Relaxed structures: Zr2FeB2

The amount of C in Zr2FeB2 was varied, by putting it in place of one B atom in cells of 20 and 10 atoms. In each cell the atoms and the lattice relaxed.

C substituting for B in Zr2FeB2 (P4/mbm), 12.5% C, spin-polarized, relaxed in PBE (VASP):
{"group": "Imm2", "cell": {"a": 6.887, "b": 8.556, "c": 8.517}, "sites": [["B", "2a", 0, 0, 0.1428], ["B", "2a", 0, 0, 0.3563], ["B", "2b", 0, 0.5, 0.8516], ["B", "4d", 0, 0.1057, 0.7524], ["B", "4d", 0, 0.3928, 0.2496], ["C", "2b", 0, 0.5, 0.6497], ["Fe", "4d", 0, 0.2487, 0.4999], ["Fe", "4d", 0, 0.2493, 0.9988], ["Zr", "4c", 0.2468, 0.5, 0.4348], ["Zr", "4c", 0.2494, 0.5, 0.0669], ["Zr", "8e", 0.2488, 0.3173, 0.7487]]}

C substituting for B in Zr2FeB2 (P4/mbm), 25% C, spin-polarized, relaxed in PBE (VASP):
10
Lattice="0 0 3.4084 6.051 -0.0406 0 -0.0406 6.051 0" pbc="T T T"
Fe 0.004 0.023 0
B 2.37 0.607 0
B 5.435 2.389 0
Fe 3.029 3.009 0
C 0.568 3.614 0
B 3.613 5.375 0
Zr 4.131 1.085 1.704
Zr 1.11 1.925 1.704
Zr 4.93 4.115 1.704
Zr 1.858 4.904 1.704
